Relaxed structures: NiSi2

Biaxial strain was applied to NiSi2 in the (001) plane. Positive strain is tensile. The atoms and the rest of the lattice relaxed, so that the only stress is the imposed one.

NiSi2 (Fm-3m), -1% biaxial strain in the (001) plane, relaxed in r2SCAN (our DFT code):
{"group": "I4/mmm", "cell": {"a": 3.769, "c": 5.457}, "sites": [["Ni", "2a", 0, 0, 0], ["Si", "4d", 0, 0.5, 0.25]]}

NiSi2 (Fm-3m), -1% biaxial strain in the (001) plane, relaxed in PBEsol (our DFT code):
{"group": "I4/mmm", "cell": {"a": 3.772, "c": 5.465}, "sites": [["Ni", "2a", 0, 0, 0], ["Si", "4d", 0, 0.5, 0.25]]}

NiSi2 (Fm-3m), -1% biaxial strain in the (001) plane, relaxed in LDA (VASP):
{"group": "I4/mmm", "cell": {"a": 3.753, "c": 5.435}, "sites": [["Ni", "2a", 0, 0, 0], ["Si", "4d", 0, 0.5, 0.25]]}

NiSi2 (Fm-3m), -1% biaxial strain in the (001) plane, relaxed in r2SCAN+rVV10 (our DFT code):
{"group": "I4/mmm", "cell": {"a": 3.762, "c": 5.447}, "sites": [["Ni", "2a", 0, 0, 0], ["Si", "4d", 0, 0.5, 0.25]]}

NiSi2 (Fm-3m), -1% biaxial strain in the (001) plane, relaxed in HSE06 (our DFT code):
{"group": "I4/mmm", "cell": {"a": 3.77, "c": 5.457}, "sites": [["Ni", "2a", 0, 0, 0], ["Si", "4d", 0, 0.5, 0.25]]}

NiSi2 (Fm-3m), +1% biaxial strain in the (001) plane, relaxed in r2SCAN (our DFT code):
{"group": "I4/mmm", "cell": {"a": 3.845, "c": 5.314}, "sites": [["Ni", "2a", 0, 0, 0], ["Si", "4d", 0, 0.5, 0.25]]}

NiSi2 (Fm-3m), +1% biaxial strain in the (001) plane, relaxed in PBEsol (our DFT code):
{"group": "I4/mmm", "cell": {"a": 3.848, "c": 5.315}, "sites": [["Ni", "2a", 0, 0, 0], ["Si", "4d", 0, 0.5, 0.25]]}

NiSi2 (Fm-3m), +1% biaxial strain in the (001) plane, relaxed in LDA (VASP):
{"group": "I4/mmm", "cell": {"a": 3.828, "c": 5.289}, "sites": [["Ni", "2a", 0, 0, 0], ["Si", "4d", 0, 0.5, 0.25]]}

NiSi2 (Fm-3m), +1% biaxial strain in the (001) plane, relaxed in r2SCAN+rVV10 (our DFT code):
{"group": "I4/mmm", "cell": {"a": 3.838, "c": 5.304}, "sites": [["Ni", "2a", 0, 0, 0], ["Si", "4d", 0, 0.5, 0.25]]}

NiSi2 (Fm-3m), +1% biaxial strain in the (001) plane, relaxed in HSE06 (our DFT code):
{"group": "I4/mmm", "cell": {"a": 3.846, "c": 5.303}, "sites": [["Ni", "2a", 0, 0, 0], ["Si", "4d", 0, 0.5, 0.25]]}

NiSi2 (Fm-3m), +2% biaxial strain in the (001) plane, relaxed in r2SCAN (our DFT code):
{"group": "I4/mmm", "cell": {"a": 3.883, "c": 5.247}, "sites": [["Ni", "2a", 0, 0, 0], ["Si", "4d", 0, 0.5, 0.25]]}

NiSi2 (Fm-3m), +2% biaxial strain in the (001) plane, relaxed in PBEsol (our DFT code):
{"group": "I4/mmm", "cell": {"a": 3.886, "c": 5.243}, "sites": [["Ni", "2a", 0, 0, 0], ["Si", "4d", 0, 0.5, 0.25]]}

NiSi2 (Fm-3m), +2% biaxial strain in the (001) plane, relaxed in LDA (VASP):
{"group": "I4/mmm", "cell": {"a": 3.866, "c": 5.214}, "sites": [["Ni", "2a", 0, 0, 0], ["Si", "4d", 0, 0.5, 0.25]]}

NiSi2 (Fm-3m), +2% biaxial strain in the (001) plane, relaxed in r2SCAN+rVV10 (our DFT code):
{"group": "I4/mmm", "cell": {"a": 3.876, "c": 5.234}, "sites": [["Ni", "2a", 0, 0, 0], ["Si", "4d", 0, 0.5, 0.25]]}

NiSi2 (Fm-3m), +2% biaxial strain in the (001) plane, relaxed in HSE06 (our DFT code):
{"group": "I4/mmm", "cell": {"a": 3.884, "c": 5.225}, "sites": [["Ni", "2a", 0, 0, 0], ["Si", "4d", 0, 0.5, 0.25]]}

NiSi2 (Fm-3m), +2% biaxial strain in the (001) plane, other dimensions held, relaxed in r2SCAN (our DFT code):
{"group": "I4/mmm", "cell": {"a": 3.883, "c": 5.384}, "sites": [["Ni", "2a", 0, 0, 0], ["Si", "4d", 0, 0.5, 0.25]]}

NiSi2 (Fm-3m), +2% biaxial strain in the (001) plane, other dimensions held, relaxed in PBEsol (our DFT code):
{"group": "I4/mmm", "cell": {"a": 3.886, "c": 5.388}, "sites": [["Ni", "2a", 0, 0, 0], ["Si", "4d", 0, 0.5, 0.25]]}

NiSi2 (Fm-3m), +2% biaxial strain in the (001) plane, other dimensions held, relaxed in LDA (VASP):
{"group": "I4/mmm", "cell": {"a": 3.866, "c": 5.36}, "sites": [["Ni", "2a", 0, 0, 0], ["Si", "4d", 0, 0.5, 0.25]]}

NiSi2 (Fm-3m), +2% biaxial strain in the (001) plane, other dimensions held, relaxed in r2SCAN+rVV10 (our DFT code):
{"group": "I4/mmm", "cell": {"a": 3.876, "c": 5.374}, "sites": [["Ni", "2a", 0, 0, 0], ["Si", "4d", 0, 0.5, 0.25]]}

NiSi2 (Fm-3m), +2% biaxial strain in the (001) plane, other dimensions held, relaxed in HSE06 (our DFT code):
{"group": "I4/mmm", "cell": {"a": 3.884, "c": 5.385}, "sites": [["Ni", "2a", 0, 0, 0], ["Si", "4d", 0, 0.5, 0.25]]}
